Computed properties of Sc4SnTe3 (Pm-3m)

This crystal was modelled from Sc4GeTe3 (Cmmm) by rearranging the Ge and Te atoms into a pattern of space group Immm, then replacing Ge by Sn.

The geometry is from PBEsol (VASP, 500 eV cutoff) under symmetry constraints. Single-point runs followed with the hybrid HSE06 (VASP). Values from the machine-learned potential MACE-MPA-0 and r2SCAN (VASP) follow a separate relaxation.

Computing times, on virtual CPUs of a shared Intel Xeon server
Method | k-points | One run
PBEsol (VASP) | 6×6×6 | 1.7 min on 1 CPU
r2SCAN+SOC (VASP) | 6×6×6 | 4.9 min on 6 CPUs
r2SCAN (VASP) | 6×6×6 | 80 s on 6 CPUs
HSE06 (VASP) | 6×6×6 | 13 min on 16 CPUs
MACE-MPA-0 | n/a | under 1 s on 1 CPU
One run is the wall time to compute the 8-atom cell from scratch, at fixed geometry with those k-points, plus any analysis of its bands, orbitals and charges, which differs between methods. HSE06 (VASP) takes its exact exchange from every second k-point along each axis.

PBEsol: This metal's phonons change too much with the k-mesh or smearing to give. HSE06 tends to make a metal's bands too wide and its moments too large, so a GGA is often nearer to measurement. The density of states is a broadened average over interpolated bands, and can be 20% or more from the value at the Fermi level itself.

Formation energy (eV/atom): PBEsol gives −1.063, MACE-MPA-0 gives −1.016, r2SCAN gives −1.176
Volume per atom (Å³): PBEsol gives 24.47, MACE-MPA-0 gives 25.53, r2SCAN gives 25.55
Bulk modulus (GPa): PBEsol gives 71, MACE-MPA-0 gives 58, r2SCAN gives 68
Density of states at E_F (states/eV per atom): PBEsol gives 0.48, HSE06 gives 0.31, r2SCAN gives 0.50
Shear modulus (GPa): PBEsol gives 36, MACE-MPA-0 gives 34, r2SCAN gives 39
Debye temperature from elasticity (K): PBEsol gives 286, MACE-MPA-0 gives 280, r2SCAN gives 298

It has no band gap in PBEsol, and the states at the Fermi level are mainly Sc d. It has none in HSE06 either. GAM in the program VASP disagrees on the formation energy, giving −0.440 eV/atom.

At 0 K, PBEsol finds no imaginary vibration at the zone centre.

Cubic, Pm-3m (No. 221), with a = 5.807 Å
Sc 3c (0, 1/2, 1/2), 1a (0, 0, 0)
Sn 1b (1/2, 1/2, 1/2)
Te 3d (0, 0, 1/2)